ZrVCo6 (P63/mmc)

The starting structure is that of ZrPd3 (P63/mmc), with the Zr on one of its sites replaced by V, and Pd replaced by Co.

VASP relaxed the atoms and the lattice in PBE, with PBE PAW potentials (V_pv, Co, Zr_sv), a 520 eV cutoff, Gaussian smearing of 0.1 eV and 6×6×3 k-points along the computed cell's own vectors. The spins are collinear and spin–orbit coupling is left out, so no moment has an orbital part. An atom's moment is the part within a sphere round it, so the atoms' moments needn't add up to the cell's. In a test, such moments on V to Ni lay typically 0.2 to 0.4 μB from measured ordered moments. In a test, a search of spin orders like the one below ended with antiparallel spins for three in four known antiferromagnets, and with parallel ones for seven in eight ferromagnets.

Computing times, on virtual CPUs of a shared server
Method | k-points | Work | Runs | Total CPU time
PBE (VASP) | 6×6×3 | 1 cell of 16 atoms, relaxed | 5 | 2.5 h
A total includes any relaxation, mostly from another method's geometry, and further runs for band edges, spin states, other properties or references, whose cells and meshes can differ.

The PBE formation energy is against the pure elements, each relaxed by the same method, and has no fitted corrections. In a test on known compounds, such values lay typically 0.05 eV per atom from measured enthalpies, and over 0.18 in one case of ten. It doesn't show whether the crystal is stable against other compounds.

The crystal is hexagonal (P63/mmc). Its 16-atom cell in POSCAR format:
ZrVCo6
1.0
5.1643 0 0
-2.5821 4.4724 0
0 0 8.3701
V Co Zr
2 12 2
Direct
0.6667 0.3333 0.75
0.3333 0.6667 0.25
0.5 0.5 0
0.5 0 0.5
0.822 0.6439 0.25
0.178 0.822 0.75
0.6439 0.822 0.75
0.3561 0.178 0.25
0.822 0.178 0.25
0.178 0.3561 0.75
0 0.5 0
0 0.5 0.5
0.5 0.5 0.5
0.5 0 0
0 0 0.5
0 0 0

Spin moments in μB, in the same order of atoms:
PBE: −0.99 −0.99 1.00 1.00 1.01 1.01 1.01 1.01 1.01 1.01 1.00 1.00 1.00 1.00 −0.23 −0.23

Net spin moment of the 16-atom cell: PBE gives 9.10 μB
Formation energy: PBE gives −0.129 eV/atom
Volume: PBE gives 12.08 Å³ per atom

In PBE the state given has antiparallel spins that don't cancel, and no gap or one of under 0.1 eV. Its spins started with sizes of 2.5 μB on V and 2.5 μB on Co. The crystal was first relaxed from a start with parallel spins, and two other patterns of signs were then tried at that geometry. The first state is the one given. The nearest other had antiparallel spins that don't cancel, with a net moment of 1.62 μB for this cell, and lay 17 meV per atom of Co or V above it. An order that wasn't tried may lie lower. The relaxation kept the symmetry of the atoms and their starting spins. Any distortions of under 0.02 Å were then averaged out.